MgPb2Zn2Se5 (I-4m2)

MgPb2Zn2Se5 was modelled from MgHg2Zn2Te5 (I-4m2; itself made from MgHg4Te5 by substitution) by replacing Te by Se, then replacing Hg by Pb.

Method
Our DFT code relaxed the cell in HSE06, with our DFT code's soft PAW datasets, plane waves to 420 eV, Gaussian smearing of 0.02 eV, and energies, forces and stresses corrected to twice the k-points along each axis by r2SCAN's change. A copy was also relaxed with r2SCAN (our DFT code) and the machine-learned potential PET-MAD-S 1.6.

Computing times, on virtual CPUs of a shared AMD EPYC server
Method | k-points | One run
HSE06 (our DFT code) | 4×4×4 | 86 s on 4 CPUs
r2SCAN (our DFT code) | 6×6×6 | 97 s on 1 CPU
LAK (VASP) | 6×6×6 | not given
HISS (our DFT code) | 4×4×4 | 55 s on 4 CPUs
PET-MAD-S 1.6 | n/a | under 1 s on 1 CPU
One run is the wall time to compute the 10-atom cell from scratch, at fixed geometry with those k-points, plus any analysis of its bands, orbitals and charges, which differs between methods. Semilocal runs correct the energies, forces and stresses of HSE06 (our DFT code) and HISS (our DFT code) for a coarse k-mesh, and a single run's time leaves them out.

A machine-learned potential finds that this structure, once disturbed, distorts and gains at least 43 meV per atom. Spin-orbit coupling is left out of the properties listed below, though the crystal holds Pb. The HSE06 k-mesh is coarse, which can put its gap about 0.05 eV off.

Structure
data_MgPb2Zn2Se5
_symmetry_space_group_name_H-M 'I-4m2'
_symmetry_Int_Tables_number 119
_cell_length_a 4.252
_cell_length_b 4.252
_cell_length_c 32.682
_cell_angle_alpha 90
_cell_angle_beta 90
_cell_angle_gamma 90
loop_
_atom_site_label
_atom_site_fract_x
_atom_site_fract_y
_atom_site_fract_z
Mg1 0 0 0.5
Zn1 0 0 0.0855
Se1 0 0.5 0.25
Se2 0.5 0 0.1265
Se3 0 0.5 0.0448
Pb1 0 0 0.3115

Properties
Property | Method and value
Band gap (eV) | HSE06 gives 0.96, r2SCAN gives 0.62
Formation energy (eV/atom) | HSE06 gives −0.733, r2SCAN gives −0.753, PET-MAD-S 1.6 gives −0.764
Volume per atom (Å³) | HSE06 gives 29.55, r2SCAN gives 29.19, PET-MAD-S 1.6 gives 29.23
Harmonic-mean electron mass (m_e) | r2SCAN gives 1.407

In HSE06 the gap is indirect. Local-orbital LDA in the program CP2K disagrees on the band gap, giving 0.09 eV. PBEsol in our DFT code disagrees on the band gap, giving 0.35 eV.

Stability
At 0 K, HSE06 finds it unstable, with imaginary vibration at the zone centre (down to 35i cm⁻¹).